Relaxed structures: Ca2ScPt7P3

In Ca2ScPt7P3, every Sc atom was replaced by Zr, Er or Lu. Each began in the structure of Ca2ScPt7P3, and the atoms and the lattice relaxed within its symmetry.

Ca2ScPt7P3 (I-4m2), relaxed in r2SCAN (our DFT code):
{"group": "I-4m2", "cell": {"a": 4.04, "c": 27.15}, "sites": [["Ca", "4e", 0, 0, 0.1674], ["P", "2c", 0, 0.5, 0.25], ["P", "4e", 0, 0, 0.3768], ["Pt", "2b", 0, 0, 0.5], ["Pt", "4e", 0, 0, 0.2926], ["Pt", "4f", 0, 0.5, 0.0733], ["Pt", "4f", 0, 0.5, 0.5746], ["Sc", "2a", 0, 0, 0]]}

Ca2ScPt7P3 (I-4m2), relaxed in PBEsol (our DFT code):
{"group": "I-4m2", "cell": {"a": 4.015, "c": 26.993}, "sites": [["Ca", "4e", 0, 0, 0.1672], ["P", "2c", 0, 0.5, 0.25], ["P", "4e", 0, 0, 0.3766], ["Pt", "2b", 0, 0, 0.5], ["Pt", "4e", 0, 0, 0.2922], ["Pt", "4f", 0, 0.5, 0.0733], ["Pt", "4f", 0, 0.5, 0.5744], ["Sc", "2a", 0, 0, 0]]}

Ca2ScPt7P3 (I-4m2), relaxed in SG4 (VASP):
{"group": "I-4m2", "cell": {"a": 4.012, "c": 26.948}, "sites": [["Ca", "4e", 0, 0, 0.167], ["P", "2c", 0, 0.5, 0.25], ["P", "4e", 0, 0, 0.3765], ["Pt", "2b", 0, 0, 0.5], ["Pt", "4e", 0, 0, 0.2919], ["Pt", "4f", 0, 0.5, 0.0734], ["Pt", "4f", 0, 0.5, 0.5744], ["Sc", "2a", 0, 0, 0]]}

Ca2ScPt7P3 (I-4m2), relaxed in r2SCAN+SOC (our DFT code):
{"group": "I-4m2", "cell": {"a": 4.034, "c": 27.141}, "sites": [["Ca", "4e", 0, 0, 0.1673], ["P", "2c", 0, 0.5, 0.25], ["P", "4e", 0, 0, 0.3767], ["Pt", "2b", 0, 0, 0.5], ["Pt", "4e", 0, 0, 0.2926], ["Pt", "4f", 0, 0.5, 0.0733], ["Pt", "4f", 0, 0.5, 0.5746], ["Sc", "2a", 0, 0, 0]]}

Ca2ScPt7P3 (I-4m2), relaxed in HSE06 (our DFT code):
{"group": "I-4m2", "cell": {"a": 4.036, "c": 27.063}, "sites": [["Ca", "4e", 0, 0, 0.1678], ["P", "2c", 0, 0.5, 0.25], ["P", "4e", 0, 0, 0.377], ["Pt", "2b", 0, 0, 0.5], ["Pt", "4e", 0, 0, 0.2926], ["Pt", "4f", 0, 0.5, 0.0734], ["Pt", "4f", 0, 0.5, 0.5747], ["Sc", "2a", 0, 0, 0]]}

Ca2ScPt7P3 (I-4m2), relaxed in HSEsol (our DFT code):
{"group": "I-4m2", "cell": {"a": 4.002, "c": 26.882}, "sites": [["Ca", "4e", 0, 0, 0.1677], ["P", "2c", 0, 0.5, 0.25], ["P", "4e", 0, 0, 0.3769], ["Pt", "2b", 0, 0, 0.5], ["Pt", "4e", 0, 0, 0.2925], ["Pt", "4f", 0, 0.5, 0.0733], ["Pt", "4f", 0, 0.5, 0.5746], ["Sc", "2a", 0, 0, 0]]}

Ca2ZrPt7P3 (I-4m2), relaxed in PBEsol (our DFT code):
{"group": "I-4m2", "cell": {"a": 4.032, "c": 27.102}, "sites": [["Ca", "4e", 0, 0, 0.1679], ["P", "2c", 0, 0.5, 0.25], ["P", "4e", 0, 0, 0.3758], ["Pt", "2b", 0, 0, 0.5], ["Pt", "4e", 0, 0, 0.2914], ["Pt", "4f", 0, 0.5, 0.0734], ["Pt", "4f", 0, 0.5, 0.5742], ["Zr", "2a", 0, 0, 0]]}

Ca2ZrPt7P3 (I-4m2), relaxed in SG4 (VASP):
{"group": "I-4m2", "cell": {"a": 4.027, "c": 27.064}, "sites": [["Ca", "4e", 0, 0, 0.1677], ["P", "2c", 0, 0.5, 0.25], ["P", "4e", 0, 0, 0.3757], ["Pt", "2b", 0, 0, 0.5], ["Pt", "4e", 0, 0, 0.2911], ["Pt", "4f", 0, 0.5, 0.0735], ["Pt", "4f", 0, 0.5, 0.5742], ["Zr", "2a", 0, 0, 0]]}

Ca2ZrPt7P3 (I-4m2), relaxed in r2SCAN+SOC (our DFT code):
{"group": "I-4m2", "cell": {"a": 4.054, "c": 27.22}, "sites": [["Ca", "4e", 0, 0, 0.168], ["P", "2c", 0, 0.5, 0.25], ["P", "4e", 0, 0, 0.3759], ["Pt", "2b", 0, 0, 0.5], ["Pt", "4e", 0, 0, 0.2917], ["Pt", "4f", 0, 0.5, 0.0734], ["Pt", "4f", 0, 0.5, 0.5743], ["Zr", "2a", 0, 0, 0]]}

Ca2ZrPt7P3 (I-4m2), relaxed in HSE06 (our DFT code):
{"group": "I-4m2", "cell": {"a": 4.056, "c": 27.111}, "sites": [["Ca", "4e", 0, 0, 0.1682], ["P", "2c", 0, 0.5, 0.25], ["P", "4e", 0, 0, 0.3764], ["Pt", "2b", 0, 0, 0.5], ["Pt", "4e", 0, 0, 0.2917], ["Pt", "4f", 0, 0.5, 0.0732], ["Pt", "4f", 0, 0.5, 0.574], ["Zr", "2a", 0, 0, 0]]}

Ca2ZrPt7P3 (I-4m2), relaxed in HSEsol (our DFT code):
{"group": "I-4m2", "cell": {"a": 4.021, "c": 26.962}, "sites": [["Ca", "4e", 0, 0, 0.1682], ["P", "2c", 0, 0.5, 0.25], ["P", "4e", 0, 0, 0.3761], ["Pt", "2b", 0, 0, 0.5], ["Pt", "4e", 0, 0, 0.2916], ["Pt", "4f", 0, 0.5, 0.0733], ["Pt", "4f", 0, 0.5, 0.5741], ["Zr", "2a", 0, 0, 0]]}

Ca2LuPt7P3 (I-4m2), relaxed in SG4 (VASP):
{"group": "I-4m2", "cell": {"a": 4.038, "c": 27.072}, "sites": [["Ca", "4e", 0, 0, 0.1681], ["Lu", "2a", 0, 0, 0], ["P", "2c", 0, 0.5, 0.25], ["P", "4e", 0, 0, 0.3754], ["Pt", "2b", 0, 0, 0.5], ["Pt", "4e", 0, 0, 0.2911], ["Pt", "4f", 0, 0.5, 0.0756], ["Pt", "4f", 0, 0.5, 0.5766]]}

Ca2LuPt7P3 (I-4m2), relaxed in r2SCAN+SOC (our DFT code):
{"group": "I-4m2", "cell": {"a": 4.06, "c": 27.265}, "sites": [["Ca", "4e", 0, 0, 0.1683], ["Lu", "2a", 0, 0, 0], ["P", "2c", 0, 0.5, 0.25], ["P", "4e", 0, 0, 0.3756], ["Pt", "2b", 0, 0, 0.5], ["Pt", "4e", 0, 0, 0.2918], ["Pt", "4f", 0, 0.5, 0.0755], ["Pt", "4f", 0, 0.5, 0.5767]]}

Ca2LuPt7P3 (I-4m2), relaxed in HSE06 (our DFT code):
{"group": "I-4m2", "cell": {"a": 4.065, "c": 27.2}, "sites": [["Ca", "4e", 0, 0, 0.1688], ["Lu", "2a", 0, 0, 0], ["P", "2c", 0, 0.5, 0.25], ["P", "4e", 0, 0, 0.3758], ["Pt", "2b", 0, 0, 0.5], ["Pt", "4e", 0, 0, 0.2918], ["Pt", "4f", 0, 0.5, 0.0758], ["Pt", "4f", 0, 0.5, 0.5771]]}

Ca2LuPt7P3 (I-4m2), relaxed in HSEsol (our DFT code):
{"group": "I-4m2", "cell": {"a": 4.03, "c": 27.008}, "sites": [["Ca", "4e", 0, 0, 0.1687], ["Lu", "2a", 0, 0, 0], ["P", "2c", 0, 0.5, 0.25], ["P", "4e", 0, 0, 0.3757], ["Pt", "2b", 0, 0, 0.5], ["Pt", "4e", 0, 0, 0.2917], ["Pt", "4f", 0, 0.5, 0.0756], ["Pt", "4f", 0, 0.5, 0.5768]]}
